Orthorhombic Pd2CdAl3 from first principles

This crystal was modelled from Cu2InAl3 (Fmm2; itself made from Al2Cu by substitution) by replacing Cu by Pd, then replacing In by Cd.

Structure relaxed by PBEsol in the program GPAW. Relaxed separately: the machine-learned potential PET-OMat-S.

Computing times, on virtual CPUs of a shared server
Method | k-points | One run
PBEsol (GPAW) | 10×10×10 | 2.9 min on 6 CPUs
PET-OMat-S | n/a | under 1 s on 1 CPU
One run is the wall time to compute the 6-atom cell from scratch, at fixed geometry with those k-points, plus any analysis of its bands, orbitals and charges, which differs between methods.

The density of states is a broadened average over interpolated bands, and can be 20% or more from the value at the Fermi level itself.

The crystal is orthorhombic (Fmm2). Its primitive cell in fractional coordinates:
a, b, c = 6.088, 5.004, 5.169 Å; α, β, γ = 73.49°, 52.01°, 54.5°
Al 0.8261 0.1573 0.8427
Al 0.1573 0.8261 0.1739
Al 0.6947 0.6947 0.3053
Pd 0.2363 0.2363 0.2637
Pd 0.7363 0.7363 0.7637
Cd 0.3494 0.3494 0.6506

Method | Formation energy (eV/atom) | Volume per atom (Å³) | Bulk modulus (GPa) | Density of states at E_F (states/eV per atom)
PBEsol | −0.458 | 16.73 | n/a | 0.40
PET-OMat-S | −0.445 | 17.42 | 87 | n/a

It has no band gap in PBEsol.

At 0 K, PET-OMat-S finds no imaginary vibration in a supercell of 48 atoms.